Relaxed structures: In2GaPSb2

Films of In2GaPSb2 with (100) faces were cut to different thicknesses. Each has the bulk's composition, and bare surfaces. Indices refer to the conventional cell of the ordered crystal (I-4m2). The in-plane lattice was held at the bulk's, and all atoms relaxed.

The (100) surface of In2GaPSb2 (I-4m2), 4.4 Å film, relaxed in r2SCAN:
12
Lattice="4.3867 0 0 0 18.5704 0 0 0 15.1849" pbc="T T F"
Sb 0 7.88 5.58
Sb 0 0.843 6.165
In 2.193 6.524 6.612
P 0 13.772 7.161
In 0 3.376 7.325
Ga 2.193 0.103 7.477
Ga 0 9.389 7.708
In 2.193 12.661 7.86
P 2.193 4.487 8.024
In 0 15.809 8.573
Sb 2.193 10.128 9.02
Sb 2.193 17.165 9.605

The (100) surface of In2GaPSb2 (I-4m2), 4.4 Å film, relaxed in PBEsol:
12
Lattice="4.3682 0 0 0 18.4802 0 0 0 15.1849" pbc="T T F"
Sb 0 7.725 5.663
Sb 0 0.935 6.226
In 2.184 6.449 6.791
P 0 13.715 6.898
Ga 2.184 0.127 7.498
In 0 3.389 7.528
Ga 0 9.367 7.687
In 2.184 12.629 7.657
P 2.184 4.475 8.287
In 0 15.689 8.394
Sb 2.184 10.175 8.959
Sb 2.184 16.965 9.522

The (100) surface of In2GaPSb2 (I-4m2), 6.6 Å film, relaxed in r2SCAN:
18
Lattice="4.3867 0 0 0 18.5704 0 0 0 17.3699" pbc="T T F"
Sb 0 1.581 6.14
Sb 0 7.777 6.222
P 0 13.951 6.378
Ga 2.193 0.308 6.896
In 2.193 6.244 6.939
In 2.193 12.702 6.863
In 0 2.93 8.685
P 2.193 4.384 8.685
Ga 0 8.914 8.685
Sb 2.193 10.505 8.685
In 0 15.137 8.685
Sb 2.193 16.925 8.685
In 2.193 6.244 10.431
Ga 2.193 0.308 10.474
In 2.193 12.702 10.507
P 0 13.951 10.992
Sb 0 7.777 11.148
Sb 0 1.581 11.23

The (100) surface of In2GaPSb2 (I-4m2), 6.6 Å film, relaxed in PBEsol:
18
Lattice="4.3682 0 0 0 18.4802 0 0 0 17.3699" pbc="T T F"
Sb 0 1.584 6.148
Sb 0 7.748 6.223
P 0 13.889 6.376
Ga 2.184 0.315 6.92
In 2.184 12.643 6.887
In 2.184 6.222 6.959
In 0 2.907 8.685
P 2.184 4.355 8.685
Ga 0 8.85 8.685
Sb 2.184 10.442 8.685
In 0 15.04 8.685
Sb 2.184 16.825 8.685
Ga 2.184 0.315 10.45
In 2.184 6.222 10.41
In 2.184 12.643 10.483
P 0 13.889 10.994
Sb 0 7.748 11.146
Sb 0 1.584 11.222

The (100) surface of In2GaPSb2 (I-4m2), 8.7 Å film, relaxed in r2SCAN:
24
Lattice="4.3867 0 0 0 18.5704 0 0 0 19.5548" pbc="T T F"
Sb 0 1.633 6.246
Sb 0 7.559 6.15
P 0 14.091 6.264
In 2.193 12.87 6.803
Ga 2.193 0.406 7.085
In 2.193 6.208 7.19
Ga 0 9.063 8.352
Sb 2.193 10.599 8.459
In 0 15.288 8.524
In 0 2.99 8.76
Sb 2.193 17.021 8.844
P 2.193 4.41 8.956
P 0 13.696 10.599
Sb 0 7.736 10.71
In 2.193 12.275 10.795
In 2.193 6.003 11.03
Sb 0 1.314 11.095
Ga 2.193 18.348 11.203
In 0 15.493 12.365
Ga 0 9.692 12.469
In 0 3.585 12.752
P 2.193 4.805 13.291
Sb 2.193 10.918 13.309
Sb 2.193 16.844 13.405

The (100) surface of In2GaPSb2 (I-4m2), 8.7 Å film, relaxed in PBEsol:
24
Lattice="4.3682 0 0 0 18.4802 0 0 0 19.5548" pbc="T T F"
Sb 0 7.444 6.153
P 0 14.045 6.244
Sb 0 1.692 6.303
In 2.184 12.828 6.807
Ga 2.184 0.459 7.139
In 2.184 6.133 7.249
Ga 0 8.987 8.314
Sb 2.184 10.524 8.402
In 0 15.238 8.497
In 0 2.963 8.844
Sb 2.184 16.958 8.862
P 2.184 4.371 9.036
P 0 13.611 10.519
Sb 0 7.718 10.693
In 2.184 12.203 10.711
In 2.184 5.998 11.058
Sb 0 1.284 11.153
Ga 2.184 18.228 11.241
In 0 15.373 12.306
Ga 0 9.699 12.416
In 0 3.588 12.748
P 2.184 4.805 13.311
Sb 2.184 10.932 13.252
Sb 2.184 16.684 13.401

The (100) surface of In2GaPSb2 (I-4m2), 10.9 Å film, relaxed in r2SCAN:
30
Lattice="4.3867 0 0 0 18.5704 0 0 0 21.7397" pbc="T T F"
Sb 0 1.575 6.085
Sb 0 7.816 6.226
P 0 14.059 6.422
Ga 2.193 0.36 6.94
In 2.193 12.838 6.906
In 2.193 6.38 7.109
In 0 3.049 8.534
Ga 0 9.089 8.583
Sb 2.193 10.62 8.616
P 2.193 4.451 8.728
In 0 15.242 8.703
Sb 2.193 16.988 8.714
Sb 0 1.45 10.87
In 2.193 5.894 10.87
Sb 0 7.665 10.87
In 2.193 12.358 10.87
P 0 13.805 10.87
Ga 2.193 18.521 10.87
P 2.193 4.451 13.012
In 0 15.242 13.036
Sb 2.193 16.988 13.025
Sb 2.193 10.62 13.124
In 0 3.049 13.206
Ga 0 9.089 13.157
In 2.193 6.38 14.631
Ga 2.193 0.36 14.8
In 2.193 12.838 14.834
P 0 14.059 15.318
Sb 0 7.816 15.514
Sb 0 1.575 15.655

The (100) surface of In2GaPSb2 (I-4m2), 10.9 Å film, relaxed in PBEsol:
30
Lattice="4.3682 0 0 0 18.4802 0 0 0 21.7397" pbc="T T F"
Sb 0 1.575 6.1
Sb 0 7.785 6.242
P 0 13.999 6.439
In 2.184 12.784 6.949
Ga 2.184 0.368 6.97
In 2.184 6.364 7.15
In 0 3.029 8.542
Ga 0 9.036 8.597
Sb 2.184 10.562 8.631
P 2.184 4.42 8.738
In 0 15.16 8.72
Sb 2.184 16.898 8.726
Sb 0 1.446 10.87
In 2.184 5.855 10.87
Sb 0 7.618 10.87
In 2.184 12.297 10.87
P 0 13.731 10.87
Ga 2.184 18.432 10.87
P 2.184 4.42 13.002
In 0 15.16 13.019
Sb 2.184 16.898 13.014
Ga 0 9.036 13.142
Sb 2.184 10.562 13.109
In 0 3.029 13.198
In 2.184 6.364 14.59
Ga 2.184 0.368 14.77
In 2.184 12.784 14.791
P 0 13.999 15.3
Sb 0 7.785 15.498
Sb 0 1.575 15.639
